Crystal record: Cu4Zn4AsP3 (P-43m)

Cu4Zn4AsP3 was built from LiZnAs (F-43m) by replacing 75% of the As by P in an ordered pattern, then replacing Li by Cu.

Method
We optimised the atoms and lattice with plane-wave PBE, keeping the symmetry. For comparison we relaxed it with the machine-learned potential SevenNet-0 and r2SCAN.

Computing times, on virtual CPUs of a shared Intel Xeon (Granite Rapids) server
Method | k-points | One run
PBE | 5×5×5 | 60 s on 1 CPU
r2SCAN | 5×5×5 | 38 s on 1 CPU
SevenNet-0 | n/a | under 1 s on 1 CPU
One run is the wall time to compute the 12-atom cell from scratch, at fixed geometry with those k-points, plus any analysis of its bands, orbitals and charges, which differs between methods.

The density of states is a broadened average over interpolated bands, and can be 20% or more from the value at the Fermi level itself. The formation energy's elemental references include orthorhombic P.

Structure
The crystal is cubic (P-43m). Its primitive cell in POSCAR format:
Cu4Zn4AsP3
1.0
0 0 -5.7428
0 5.7428 0
5.7428 0 0
Cu Zn P As
4 4 3 1
Direct
0.7633 0.2633 0.2367
0.7633 0.7367 0.7633
0.2367 0.7367 0.2367
0.2367 0.2633 0.7633
0.2479 0.7479 0.7521
0.2479 0.2521 0.2479
0.7521 0.2521 0.7521
0.7521 0.7479 0.2479
0 0 0
0 0.5 0.5
0.5 0.5 0
0.5 0 0.5

Properties
Property | PBE | SevenNet-0 | r2SCAN
Formation energy (eV/atom) | −0.061 | −0.081 | −0.111
Volume per atom (Å³) | 15.78 | 15.63 | 15.30
Density of states within 0.4 eV of E_F (states/eV per atom) | 0.09 | n/a | n/a
Highest phonon at Γ (cm⁻¹) | 286 | 272 | n/a

It has no band gap in PBE.

Stability
At 0 K, PBE finds no imaginary vibration at the zone centre, though SevenNet-0 finds it unstable, with imaginary vibration at the zone centre (down to 27i cm⁻¹).